Monoclinic Ba2Sn2HfZr3O12 from first principles

Ba2Sn2HfZr3O12 was derived from BaSrTi2O6 (Pm; itself made from BaTiO3 by substitution) by replacing Ti by Zr, then replacing Sr by Sn, then replacing 25% of the Zr by Hf in an ordered pattern.

The geometry is from PBEsol (VASP, 520 eV cutoff) under symmetry constraints. Single-point runs followed with the hybrid PBE0@PBE (GPAW). Values from the machine-learned potential MACE-MPA-0+D3(BJ) follow a separate relaxation.

Computing times, on virtual CPUs of a shared server
Method | k-points | One run
PBEsol (VASP) | 4×4×4 | not given
PBE0@PBE (GPAW) | 2×2×2 | 7.5 min on 6 CPUs
MACE-MPA-0+D3(BJ) | n/a | under 1 s on 1 CPU
One run is the wall time to compute the 20-atom cell from scratch, at fixed geometry with those k-points, plus any analysis of its bands, orbitals and charges, which differs between methods.

Monoclinic, Cm (No. 8), with a = 8.391 Å, b = 8.306 Å, c = 9.301 Å, β = 116.7°
O 2a (0.709, 0, 0.496), 2a (0.209, 0, 0.498), 2a (0.858, 0, 0.233), 2a (0.360, 0, 0.231), 4b (0.109, 0.251, 0.262), 2a (0.992, 0, 0.998), 2a (0.493, 0, 0.000), 2a (0.127, 0, 0.767), 2a (0.626, 0, 0.766), 4b (0.342, 0.250, 0.732)
Hf 2a (0.629, 0, 0.248)
Zr 2a (0.130, 0, 0.248), 2a (0.880, 0, 0.746), 2a (0.380, 0, 0.748)
Sn 4b (0.067, 0.249, 0.497)
Ba 4b (0.254, 0.251, 0.999)

Band gap (eV): PBEsol gives 2.86, PBE0@PBE gives 4.93
Formation energy (eV/atom): PBEsol gives −2.981, MACE-MPA-0+D3(BJ) gives −3.075
Volume per atom (Å³): PBEsol gives 14.48, MACE-MPA-0+D3(BJ) gives 14.97
Bulk modulus (GPa): MACE-MPA-0+D3(BJ) gives 143
Harmonic-mean electron mass (m_e): PBEsol gives 0.776

In PBEsol the gap is indirect; the valence edge is mainly O p and Sn s; the conduction edge is mainly Zr d.

At 0 K, MACE-MPA-0+D3(BJ) finds no imaginary vibration in a supercell of 80 atoms.